Relaxed structures: Ge15Si

One point defect at a time was put into Ge15Si: Si vacancy; Ge vacancy (site 13 of 15); Si-on-Ge antisite (site 14 of 15). The perfect cell has 64 atoms. Its lattice was held, and the atoms relaxed.

Ge15Si (Cm), relaxed in r2SCAN:
{"group": "Cm", "cell": {"a": 27.106, "b": 3.994, "c": 6.902, "beta": 104.75}, "sites": [["Ge", "2a", 0.0468, 0.5, 0.5477], ["Ge", "2a", 0.0472, 0, 0.046], ["Ge", "2a", 0.0779, 0, 0.4114], ["Ge", "2a", 0.0796, 0.5, 0.9131], ["Ge", "2a", 0.172, 0, 0.5058], ["Ge", "2a", 0.2024, 0, 0.1978], ["Ge", "2a", 0.2029, 0.5, 0.7073], ["Ge", "2a", 0.2959, 0, 0.2951], ["Ge", "2a", 0.2963, 0.5, 0.7974], ["Ge", "2a", 0.3272, 0.5, 0.4937], ["Ge", "2a", 0.3283, 0, 0.9947], ["Ge", "2a", 0.4215, 0.5, 0.588], ["Ge", "2a", 0.4225, 0, 0.089], ["Ge", "2a", 0.4535, 0, 0.4545], ["Ge", "2a", 0.4538, 0.5, 0.953], ["Si", "2a", 0.1721, 0.5, 0.0055]]}

Ge15Si (started in Cm), relaxed in PBEsol (doubtful: it relaxed to a cell whose proportions differ from the given one's by over 8%):
64
Lattice="-1.7604 -7.9949 6.6786 1.7598 -7.9946 -6.6785 11.782 1.999 6.6752" pbc="T T T"
Ge 2.055 -9.994 -3.019
Ge 2.055 -5.996 -3.019
Ge 6.05 -5.996 -1.983
Ge 2.576 -11.993 -1.704
Ge 2.576 -7.995 -1.704
Ge 2.576 -3.998 -1.704
Ge 8.428 -5.996 -1.386
Ge 4.966 -7.995 -1.075
Ge 4.966 -3.997 -1.075
Ge 12.347 -5.995 -0.33
Ge 1.169 -11.992 0.303
Ge 1.169 -7.995 0.303
Ge 1.169 -3.998 0.303
Ge 8.598 -9.993 1.078
Ge 8.598 -5.996 1.078
Ge 5.155 -11.992 1.368
Ge 5.155 -7.994 1.368
Ge 5.155 -3.997 1.368
Ge 1.667 -13.991 1.629
Ge 1.667 -9.994 1.629
Ge 1.667 -5.997 1.629
Ge 1.668 -1.999 1.629
Ge 10.984 -5.995 1.705
Ge 7.516 -11.992 2.011
Ge 7.516 -7.995 2.011
Ge 7.516 -3.997 2.011
Ge 4.055 -13.991 2.257
Ge 4.056 -9.993 2.257
Ge 4.056 -5.996 2.257
Ge 4.056 -1.999 2.257
Ge 11.474 -7.994 3.028
Ge 11.474 -3.997 3.028
Ge 0.295 -9.994 3.66
Ge 0.295 -5.997 3.66
Si 7.715 -11.992 4.414
Si 7.716 -7.994 4.414
Si 7.716 -3.997 4.414
Si 7.716 0 4.414
Ge 4.289 -9.993 4.696
Ge 4.29 -5.996 4.696
Ge 4.29 -1.999 4.696
Ge 10.057 -11.991 5.032
Ge 0.816 -7.995 4.975
Ge 10.057 -7.994 5.032
Ge 10.057 -3.997 5.032
Ge 10.057 0.001 5.032
Ge 6.668 -9.993 5.293
Ge 6.668 -5.996 5.293
Ge 6.668 -1.999 5.293
Ge 3.205 -7.995 5.604
Ge 3.206 -3.997 5.604
Ge 10.587 -9.993 6.349
Ge 10.587 -5.995 6.349
Ge 10.587 -1.998 6.349
Ge -0.591 -7.995 6.982
Ge 6.838 -9.993 7.757
Ge 6.838 -5.996 7.757
Ge 3.395 -7.994 8.047
Ge 9.224 -9.993 8.383
Ge 9.224 -5.995 8.383
Ge 9.224 -1.998 8.383
Ge 5.756 -7.995 8.69
Ge 9.714 -7.994 9.707
Ge 9.714 -3.997 9.707

A neutral Si vacancy in Ge15Si (Cm), 64-atom cell, relaxed in r2SCAN:
63
Lattice="-1.7589 -7.9872 6.6745 1.7589 -7.9872 -6.6745 11.7944 1.9968 6.6764" pbc="T T T"
Ge 2.043 -9.984 -3.025
Ge 2.041 -5.997 -3.024
Ge 6.116 -5.984 -1.995
Ge 2.591 -11.971 -1.697
Ge 2.59 -7.992 -1.703
Ge 2.589 -4.003 -1.698
Ge 8.575 -6.152 -1.637
Ge 4.993 -7.982 -1.098
Ge 4.986 -4 -1.071
Ge 12.31 -6.055 -0.377
Ge 1.16 -11.974 0.306
Ge 1.171 -7.997 0.309
Ge 1.164 -4.001 0.297
Ge 8.632 -9.956 0.933
Ge 8.622 -6.022 0.909
Ge 5.173 -11.983 1.375
Ge 5.178 -7.988 1.351
Ge 5.176 -3.987 1.373
Ge 1.646 -13.989 1.614
Ge 1.68 -5.998 1.639
Ge 1.662 -2.003 1.623
Ge 1.673 -9.986 1.653
Ge 10.973 -5.992 1.676
Ge 7.55 -11.938 1.99
Ge 7.552 -7.986 1.965
Ge 7.554 -4.029 1.983
Ge 4.036 -13.986 2.25
Ge 4.07 -9.979 2.267
Ge 4.074 -5.992 2.26
Ge 4.055 -1.985 2.26
Ge 11.474 -7.988 3.013
Ge 11.469 -4.001 3.033
Ge 0.279 -9.982 3.682
Ge 0.297 -5.991 3.665
Si 7.707 -11.95 4.413
Si 7.726 -7.981 4.395
Si 7.722 -4.016 4.411
Ge 4.307 -9.974 4.713
Ge 4.309 -5.984 4.709
Ge 4.383 -1.979 4.687
Ge 10.05 -11.984 5.037
Ge 0.828 -7.989 4.999
Ge 10.065 -7.989 5.025
Ge 10.06 -4.007 5.044
Ge 9.764 -0.037 4.975
Ge 6.854 -1.83 5.076
Ge 6.67 -9.943 5.365
Ge 6.673 -6.015 5.357
Ge 3.232 -7.978 5.643
Ge 3.235 -3.966 5.605
Ge 10.587 -1.961 6.312
Ge 10.585 -9.983 6.36
Ge 10.594 -6.004 6.368
Ge -0.627 -8.007 6.962
Ge 6.8 -9.899 7.872
Ge 6.805 -6.052 7.858
Ge 3.451 -7.98 8.102
Ge 9.213 -9.971 8.401
Ge 9.216 -6.007 8.407
Ge 9.229 -2.005 8.358
Ge 5.715 -7.957 9.18
Ge 9.721 -3.995 9.715
Ge 9.673 -7.992 9.783

A neutral Si vacancy in Ge15Si (Cm), 64-atom cell, relaxed in PBEsol (doubtful: it relaxed to a cell whose proportions differ from the given one's by over 8%):
63
Lattice="-1.7604 -7.9949 6.6786 1.7598 -7.9946 -6.6785 11.782 1.999 6.6752" pbc="T T T"
Ge 2.043 -9.993 -3.029
Ge 2.039 -6.004 -3.028
Ge 6.135 -5.997 -1.992
Ge 2.595 -11.981 -1.7
Ge 2.59 -7.999 -1.706
Ge 8.607 -6.212 -1.651
Ge 2.596 -4.01 -1.701
Ge 4.996 -7.992 -1.101
Ge 4.994 -4.012 -1.069
Ge 12.288 -6.074 -0.407
Ge 1.161 -11.986 0.305
Ge 1.168 -8.003 0.307
Ge 1.151 -3.997 0.284
Ge 8.617 -9.966 0.916
Ge 8.61 -6.027 0.899
Ge 5.167 -12 1.381
Ge 5.17 -7.995 1.351
Ge 5.175 -3.989 1.378
Ge 1.64 -14.009 1.61
Ge 1.669 -5.996 1.633
Ge 1.66 -2.004 1.619
Ge 1.665 -9.995 1.654
Ge 10.963 -5.995 1.664
Ge 7.547 -11.954 1.991
Ge 7.546 -7.994 1.964
Ge 7.554 -4.031 1.987
Ge 4.036 -14.011 2.254
Ge 4.063 -9.99 2.269
Ge 4.065 -5.996 2.258
Ge 4.055 -1.982 2.263
Ge 11.461 -7.994 3.002
Ge 11.454 -4.002 3.027
Ge 0.276 -9.991 3.69
Ge 0.295 -5.997 3.668
Si 7.692 -11.976 4.418
Si 7.715 -7.989 4.393
Si 7.703 -4.005 4.417
Ge 4.304 -9.985 4.716
Ge 4.305 -5.99 4.71
Ge 4.392 -1.983 4.695
Ge 9.641 -0.023 4.93
Ge 10.036 -11.991 5.034
Ge 0.834 -7.995 5.006
Ge 10.054 -7.993 5.019
Ge 10.043 -4.004 5.042
Ge 6.872 -1.777 5.053
Ge 6.667 -9.957 5.369
Ge 6.669 -6.017 5.362
Ge 3.236 -3.969 5.612
Ge 3.238 -7.987 5.659
Ge 10.558 -1.932 6.283
Ge 10.572 -9.988 6.358
Ge 10.578 -6.006 6.364
Ge -0.639 -8.019 6.958
Ge 6.786 -9.898 7.877
Ge 6.788 -6.076 7.867
Ge 3.481 -7.991 8.122
Ge 9.216 -2.004 8.347
Ge 9.202 -9.973 8.404
Ge 9.202 -6.016 8.409
Ge 5.739 -7.977 9.262
Ge 9.706 -3.997 9.711
Ge 9.652 -7.996 9.806

A neutral Ge vacancy (site 13 of 15) in Ge15Si (Cm), 64-atom cell, relaxed in r2SCAN:
63
Lattice="-1.7589 -7.9872 6.6745 1.7589 -7.9872 -6.6745 11.7944 1.9968 6.6764" pbc="T T T"
Ge 2.102 -9.918 -2.939
Ge 2.097 -6.065 -2.938
Ge 5.964 -9.669 -1.862
Ge 5.962 -6.314 -1.849
Ge 2.592 -11.972 -1.686
Ge 2.594 -4.011 -1.687
Ge 2.884 -7.993 -1.541
Ge 8.393 -6.01 -1.392
Ge 4.991 -4.097 -1.09
Ge 12.366 -5.99 -0.311
Ge 1.172 -11.983 0.319
Ge 1.182 -7.991 0.255
Ge 1.181 -3.993 0.324
Ge 5.094 -7.972 0.959
Ge 8.609 -9.958 1.071
Ge 8.603 -6.005 1.068
Ge 5.143 -11.981 1.377
Ge 5.14 -3.988 1.373
Ge 1.67 -9.972 1.628
Ge 1.662 -6.007 1.631
Ge 1.674 -13.98 1.668
Ge 10.992 -5.992 1.722
Ge 1.676 -1.994 1.668
Ge 7.429 -7.984 1.929
Ge 7.516 -11.968 1.998
Ge 7.512 -4.001 2
Ge 4.08 -9.926 2.181
Ge 4.071 -6.037 2.185
Ge 4.057 -14.004 2.338
Ge 4.057 -1.969 2.333
Ge 11.522 -7.969 3.059
Ge 11.512 -4.008 3.057
Ge 0.311 -9.994 3.667
Ge 0.302 -5.988 3.67
Si 7.706 -11.994 4.402
Si 7.684 -7.989 4.354
Si 7.706 -3.979 4.403
Si 7.74 0.001 4.421
Ge 4.294 -10.007 4.641
Ge 4.296 -5.969 4.637
Ge 10.052 -11.989 5.036
Ge 0.813 -7.991 4.992
Ge 10.041 -7.988 5.011
Ge 10.054 -3.986 5.036
Ge 10.08 0 5.039
Ge 6.663 -9.989 5.276
Ge 6.663 -5.987 5.271
Ge 6.636 -1.977 5.285
Ge 3.205 -7.987 5.597
Ge 3.232 -3.892 5.585
Ge 10.598 -9.983 6.348
Ge 10.588 -5.995 6.34
Ge 10.612 -1.994 6.364
Ge -0.585 -7.987 7.009
Ge 6.845 -9.987 7.749
Ge 6.838 -5.989 7.743
Ge 3.393 -7.986 8.04
Ge 9.238 -9.992 8.39
Ge 9.226 -5.992 8.379
Ge 9.244 -1.98 8.401
Ge 5.761 -7.988 8.686
Ge 9.741 -7.989 9.71
Ge 9.731 -3.993 9.713

A neutral Ge vacancy (site 13 of 15) in Ge15Si (Cm), 64-atom cell, relaxed in PBEsol (doubtful: it relaxed to a cell whose proportions differ from the given one's by over 8%):
63
Lattice="-1.7604 -7.9949 6.6786 1.7598 -7.9946 -6.6785 11.782 1.999 6.6752" pbc="T T T"
Ge 2.114 -9.912 -2.931
Ge 2.103 -6.081 -2.933
Ge 5.899 -9.624 -1.798
Ge 5.892 -6.372 -1.786
Ge 2.6 -11.985 -1.69
Ge 2.599 -4.01 -1.691
Ge 2.979 -7.995 -1.538
Ge 8.352 -6.018 -1.398
Ge 4.997 -4.089 -1.091
Ge 12.358 -5.997 -0.313
Ge 1.206 -7.997 0.224
Ge 1.176 -11.992 0.315
Ge 1.186 -3.998 0.322
Ge 5.102 -7.979 0.812
Ge 8.601 -9.959 1.069
Ge 8.59 -6.017 1.063
Ge 5.131 -11.996 1.38
Ge 5.126 -3.988 1.379
Ge 1.678 -9.974 1.62
Ge 1.67 -6.02 1.625
Ge 1.676 -13.989 1.673
Ge 10.98 -5.997 1.719
Ge 1.681 -1.998 1.675
Ge 7.396 -7.992 1.922
Ge 7.509 -11.976 1.995
Ge 7.501 -4.009 1.998
Ge 4.097 -9.907 2.156
Ge 4.087 -6.073 2.159
Ge 4.051 -14.015 2.384
Ge 4.054 -1.971 2.381
Ge 11.52 -7.971 3.063
Ge 11.504 -4.013 3.062
Ge 0.312 -10 3.662
Ge 0.305 -5.995 3.666
Si 7.669 -7.999 4.345
Si 7.685 -12.015 4.402
Si 7.683 -3.976 4.404
Si 7.715 0.001 4.426
Ge 4.289 -10.012 4.626
Ge 4.29 -5.983 4.621
Ge 10.033 -12.005 5.034
Ge 0.814 -7.998 4.996
Ge 10.024 -7.995 5.004
Ge 10.033 -3.986 5.033
Ge 10.06 0.001 5.038
Ge 6.656 -9.999 5.275
Ge 6.655 -5.995 5.269
Ge 6.597 -1.976 5.285
Ge 3.207 -7.996 5.607
Ge 3.24 -3.907 5.585
Ge 10.587 -9.993 6.344
Ge 10.589 -6.001 6.331
Ge 10.603 -1.994 6.365
Ge -0.582 -7.995 7.018
Ge 6.828 -5.995 7.742
Ge 6.834 -9.999 7.751
Ge 3.377 -7.993 8.062
Ge 9.228 -10.004 8.389
Ge 9.22 -5.999 8.371
Ge 9.237 -1.978 8.405
Ge 5.749 -7.995 8.695
Ge 9.728 -7.995 9.712
Ge 9.718 -4 9.715

A neutral Si-on-Ge antisite (site 14 of 15) in Ge15Si (Cm), 64-atom cell, relaxed in r2SCAN:
64
Lattice="-1.7589 -7.9872 6.6745 1.7589 -7.9872 -6.6745 11.7944 1.9968 6.6764" pbc="T T T"
Ge 2.049 -9.984 -3.015
Ge 2.058 -5.99 -3.018
Ge 6.053 -5.99 -1.981
Ge 2.577 -11.982 -1.703
Ge 2.577 -7.988 -1.7
Ge 2.578 -3.992 -1.702
Ge 8.431 -5.99 -1.381
Ge 4.969 -7.987 -1.069
Ge 4.969 -3.991 -1.072
Ge 12.356 -5.989 -0.314
Ge 1.166 -11.977 0.297
Ge 1.164 -7.992 0.298
Ge 1.172 -3.994 0.303
Ge 8.607 -9.984 1.081
Ge 8.606 -5.989 1.081
Ge 5.161 -11.981 1.367
Ge 5.166 -7.987 1.373
Ge 5.157 -3.993 1.368
Ge 1.666 -13.974 1.626
Ge 1.672 -9.984 1.627
Ge 1.666 -5.995 1.626
Ge 1.663 -1.997 1.632
Ge 10.99 -5.993 1.719
Ge 7.523 -11.981 2.013
Ge 7.53 -7.987 2.019
Ge 7.52 -3.994 2.013
Ge 4.056 -13.975 2.256
Ge 4.061 -9.984 2.257
Ge 4.057 -5.993 2.255
Ge 4.055 -1.996 2.259
Ge 11.488 -3.987 3.03
Ge 11.465 -7.987 3.066
Ge 0.298 -9.984 3.653
Ge 0.298 -5.992 3.654
Si 7.726 -11.981 4.415
Si 7.764 -7.987 4.425
Si 7.726 -3.993 4.415
Si 7.725 0 4.414
Ge 4.301 -9.981 4.693
Ge 4.3 -5.994 4.692
Ge 4.295 -1.997 4.695
Ge 10.07 -11.977 5.033
Ge 0.817 -7.988 4.972
Si 10.074 -7.987 5.034
Ge 10.07 -3.997 5.033
Ge 10.069 0 5.034
Ge 6.682 -9.98 5.295
Ge 6.681 -5.994 5.294
Ge 6.673 -1.997 5.295
Ge 3.207 -7.988 5.602
Ge 3.211 -3.996 5.601
Ge 10.593 -9.953 6.33
Ge 10.592 -6.021 6.33
Ge 10.598 -1.998 6.36
Ge -0.588 -7.987 6.977
Ge 6.846 -9.984 7.756
Ge 6.846 -5.991 7.755
Ge 3.398 -7.987 8.042
Ge 9.236 -9.978 8.373
Ge 9.235 -5.996 8.373
Ge 9.232 -1.993 8.393
Ge 5.761 -7.987 8.687
Ge 9.727 -7.987 9.707
Ge 9.728 -3.999 9.703

A neutral Si-on-Ge antisite (site 14 of 15) in Ge15Si (Cm), 64-atom cell, relaxed in PBEsol (doubtful: it relaxed to a cell whose proportions differ from the given one's by over 8%):
64
Lattice="-1.7604 -7.9949 6.6786 1.7598 -7.9946 -6.6785 11.782 1.999 6.6752" pbc="T T T"
Ge 2.047 -9.994 -3.015
Ge 2.058 -5.996 -3.018
Ge 6.048 -5.995 -1.984
Ge 2.578 -11.994 -1.704
Ge 2.578 -7.996 -1.702
Ge 2.578 -3.996 -1.704
Ge 8.428 -5.996 -1.386
Ge 4.968 -7.994 -1.07
Ge 4.97 -3.994 -1.074
Ge 12.344 -5.994 -0.321
Ge 1.163 -11.988 0.297
Ge 1.162 -8 0.297
Ge 1.171 -3.998 0.302
Ge 8.598 -9.993 1.078
Ge 8.597 -5.995 1.078
Ge 5.155 -11.992 1.367
Ge 5.161 -7.995 1.374
Ge 5.151 -3.996 1.369
Ge 1.66 -13.987 1.625
Ge 1.667 -9.994 1.627
Ge 1.661 -6.001 1.625
Ge 1.658 -1.999 1.632
Ge 10.981 -5.998 1.717
Ge 7.517 -11.992 2.012
Ge 7.526 -7.995 2.019
Ge 7.514 -3.997 2.012
Ge 4.051 -13.988 2.255
Ge 4.056 -9.993 2.256
Ge 4.052 -5.999 2.254
Ge 4.049 -1.998 2.259
Ge 11.475 -3.99 3.026
Ge 11.451 -7.994 3.064
Ge 0.296 -9.994 3.657
Ge 0.295 -5.997 3.658
Si 7.716 -11.992 4.414
Si 7.756 -7.994 4.424
Si 7.716 -3.997 4.414
Si 7.716 0 4.413
Ge 4.297 -9.99 4.694
Ge 4.295 -6 4.693
Ge 4.29 -1.999 4.697
Ge 10.058 -11.987 5.032
Ge 0.815 -7.996 4.974
Si 10.062 -7.994 5.032
Ge 10.058 -4 5.031
Ge 10.057 0.001 5.033
Ge 6.678 -9.989 5.293
Ge 6.677 -6 5.292
Ge 6.669 -1.999 5.293
Ge 3.205 -7.995 5.604
Ge 3.21 -4.001 5.603
Ge 10.579 -9.961 6.325
Ge 10.578 -6.027 6.325
Ge 10.585 -2 6.357
Ge -0.591 -7.995 6.981
Ge 6.836 -9.994 7.757
Ge 6.836 -5.996 7.756
Ge 3.39 -7.995 8.047
Ge 9.226 -9.987 8.373
Ge 9.225 -6.001 8.372
Ge 9.222 -1.994 8.395
Ge 5.754 -7.995 8.69
Ge 9.713 -7.994 9.707
Ge 9.714 -4.004 9.703
